Relaxed structures: AlNbO4

In AlNbO4, every Nb atom was replaced by P, As or Sb. Each began in the structure of AlNbO4, and the atoms and the lattice relaxed within its symmetry.

AlNbO4 (Cmcm), relaxed in HSE06 (VASP):
{"group": "Cmcm", "cell": {"a": 5.632, "b": 8.575, "c": 5.863}, "sites": [["Al", "4a", 0, 0, 0], ["Nb", "4c", 0, 0.3489, 0.75], ["O", "8f", 0, 0.2175, 0.5158], ["O", "8g", 0.2274, 0.0169, 0.25]]}

AlPO4 (Cmcm), relaxed in HSE06 (VASP):
{"group": "Cmcm", "cell": {"a": 5.096, "b": 7.578, "c": 6.019}, "sites": [["Al", "4a", 0, 0, 0], ["O", "8f", 0, 0.2349, 0.5438], ["O", "8g", 0.2488, 0.4666, 0.75], ["P", "4c", 0, 0.3459, 0.75]]}

AlPO4 (Cmcm), relaxed in PBEsol (GPAW):
{"group": "Cmcm", "cell": {"a": 5.13, "b": 7.613, "c": 6.022}, "sites": [["Al", "4a", 0, 0, 0], ["O", "8f", 0, 0.2374, 0.5391], ["O", "8g", 0.2495, 0.0299, 0.25], ["P", "4c", 0, 0.3473, 0.75]]}

AlAsO4 (Cmcm), relaxed in HSE06 (VASP):
{"group": "Cmcm", "cell": {"a": 5.304, "b": 7.909, "c": 6.037}, "sites": [["Al", "4a", 0, 0, 0], ["As", "4c", 0, 0.3457, 0.75], ["O", "8f", 0, 0.2287, 0.5223], ["O", "8g", 0.2408, 0.0224, 0.25]]}

AlAsO4 (Cmcm), relaxed in PBEsol (GPAW):
{"group": "Cmcm", "cell": {"a": 5.327, "b": 7.928, "c": 6.037}, "sites": [["Al", "4a", 0, 0, 0], ["As", "4c", 0, 0.3463, 0.75], ["O", "8f", 0, 0.2316, 0.5161], ["O", "8g", 0.2397, 0.0185, 0.25]]}

AlSbO4 (Cmcm), relaxed in HSE06 (VASP):
{"group": "Cmcm", "cell": {"a": 5.41, "b": 8.645, "c": 5.961}, "sites": [["Al", "4a", 0, 0, 0], ["O", "8f", 0, 0.2113, 0.5004], ["O", "8g", 0.2373, 0.0124, 0.25], ["Sb", "4c", 0, 0.3384, 0.75]]}

AlSbO4 (Cmcm), relaxed in PBEsol (GPAW):
{"group": "Cmcm", "cell": {"a": 5.398, "b": 8.643, "c": 5.943}, "sites": [["Al", "4a", 0, 0, 0], ["O", "8f", 0, 0.2138, 0.0039], ["O", "8g", 0.2386, 0.01, 0.25], ["Sb", "4c", 0, 0.3381, 0.75]]}

AlAsO4 (Cmcm), held on the lattice of AlNbO4, relaxed in HSE06 (VASP):
{"group": "Cmcm", "cell": {"a": 5.632, "b": 8.574, "c": 5.863}, "sites": [["Al", "4a", 0, 0, 0], ["As", "4c", 0, 0.3379, 0.75], ["O", "8f", 0, 0.2162, 0.5269], ["O", "8g", 0.2495, 0.4644, 0.75]]}

AlAsO4 (Cmcm), held on the lattice of AlNbO4, relaxed in PBEsol (GPAW):
{"group": "Cmcm", "cell": {"a": 5.656, "b": 8.521, "c": 5.857}, "sites": [["Al", "4a", 0, 0, 0], ["As", "4c", 0, 0.3404, 0.75], ["O", "8f", 0, 0.2205, 0.5195], ["O", "8g", 0.2477, 0.0299, 0.25]]}

AlAsO4 (Cmcm), held on the lattice of AlNbO4, relaxed in r2SCAN (VASP):
{"group": "Cmcm", "cell": {"a": 5.64, "b": 8.564, "c": 5.833}, "sites": [["Al", "4a", 0, 0, 0], ["As", "4c", 0, 0.3393, 0.75], ["O", "8f", 0, 0.2179, 0.524], ["O", "8g", 0.2491, 0.033, 0.25]]}
